Computed properties of Pb2SnHgTe4 (Cmmm)

The starting structure is that of PbTe (Fm-3m), with 1/4 of the Pb replaced by Hg and 1/4 of the Pb replaced by Sn in one ordered arrangement.

We optimised the atoms and lattice with plane-wave r2SCAN in VASP, keeping the symmetry. For comparison we relaxed it with PBEsol (VASP) and the machine-learned potential PET-MAD-S 1.6.

Computing times, on virtual CPUs of a shared Intel Xeon server
Method | k-points | One run
r2SCAN (VASP) | 5×5×8 | not given
r2SCAN (GPAW) | 5×5×8 | 4.3 min on 8 CPUs
PBEsol (VASP) | 5×5×8 | not given
TM (VASP) | 5×5×8 | not given
LAK (VASP) | 5×5×8 | not given
PET-MAD-S 1.6 | n/a | under 1 s on 1 CPU
One run is the wall time to compute the 8-atom cell from scratch, at fixed geometry with those k-points, plus any analysis of its bands, orbitals and charges, which differs between methods.

A machine-learned potential finds that this structure, once disturbed, distorts and gains at least 11 meV per atom. The density of states is a broadened average over interpolated bands, and can be 20% or more from the value at the Fermi level itself.

data_Pb2SnHgTe4
_symmetry_space_group_name_H-M 'Cmmm'
_symmetry_Int_Tables_number 65
_cell_length_a 8.991
_cell_length_b 12.916
_cell_length_c 4.504
_cell_angle_alpha 90
_cell_angle_beta 90
_cell_angle_gamma 90
loop_
_atom_site_label
_atom_site_fract_x
_atom_site_fract_y
_atom_site_fract_z
Sn1 0 0.5 0.5
Te1 0.2475 0 0
Te2 0 0.2543 0.5
Hg1 0 0 0.5
Pb1 0.25 0.25 0

Formation energy (eV/atom): r2SCAN gives −0.308, PBEsol gives −0.245, PET-MAD-S 1.6 gives −0.335
Volume per atom (Å³): r2SCAN gives 32.69, PBEsol gives 31.30, PET-MAD-S 1.6 gives 33.00
Bulk modulus (GPa): PET-MAD-S 1.6 gives 39
Density of states at E_F (states/eV per atom): r2SCAN gives 0.26, PBEsol gives 0.28

It has no band gap in r2SCAN.

At 0 K, PET-MAD-S 1.6 finds it unstable, with imaginary vibration in a supercell of 64 atoms (down to 32i cm⁻¹).